Crystal record: AlZr2NbO8 (I-4)

The starting structure is that of ZrGeO4 (I4_1/a), with Ge replaced by equal parts of Al and Nb in one ordered arrangement.

How was it computed?
Structure relaxed by r2SCAN in the program VASP. Also run on that structure: the hybrid PBE0 (VASP). Relaxed separately: PBEsol (VASP) and the machine-learned potential MACE-MPA-0.

Computing times, on virtual CPUs of a shared server
Method | k-points | One run
r2SCAN (VASP) | 6×6×6 | not given
r2SCAN (GPAW) | 6×6×6 | 20 min on 8 CPUs
PBEsol (VASP) | 6×6×6 | not given
mBJ (VASP) | 6×6×6 | not given
PBE0 (VASP) | 3×3×3 | not given
MACE-MPA-0 | n/a | under 1 s on 1 CPU
One run is the wall time to compute the 12-atom cell from scratch, at fixed geometry with those k-points, plus any analysis of its bands, orbitals and charges, which differs between methods.

A machine-learned potential finds that this structure, once disturbed, distorts and gains at least 10 meV per atom. The PBE0 k-mesh misses a band edge, which was reached by a step of 0.32 eV along the r2SCAN bands.

Where are the atoms?
The crystal is tetragonal, I-4 (No. 82), with a = 4.950 Å, c = 10.445 Å. Its sites are O 8g (0.196, 0.256, 0.3382), 8g (0.279, 0.185, 0.0858); Al 2c (0, 1/2, 1/4); Zr 2d (1/2, 0, 1/4), 2b (0, 0, 1/2); Nb 2a (0, 0, 0). Zr has 8 O at 2.10 to 2.32 Å; Nb has 4 O at 1.88 Å; Al has 4 O at 1.80 Å.

What does the calculation predict?
Property | Method and value
Band gap (eV) | r2SCAN gives 3.39, PBE0 gives 5.18, PBEsol gives 2.96
Formation energy (eV/atom) | r2SCAN gives −3.443, PBEsol gives −3.224, MACE-MPA-0 gives −3.184
Volume per atom (Å³) | r2SCAN gives 10.66, PBEsol gives 10.53, MACE-MPA-0 gives 11.10
Harmonic-mean electron mass (m_e) | r2SCAN gives 1.427, PBEsol gives 1.337

In r2SCAN the gap is indirect; the valence edge is mainly O p; the conduction edge is mainly Nb d.

What is known of its stability?
At 0 K, MACE-MPA-0 finds it unstable against strain.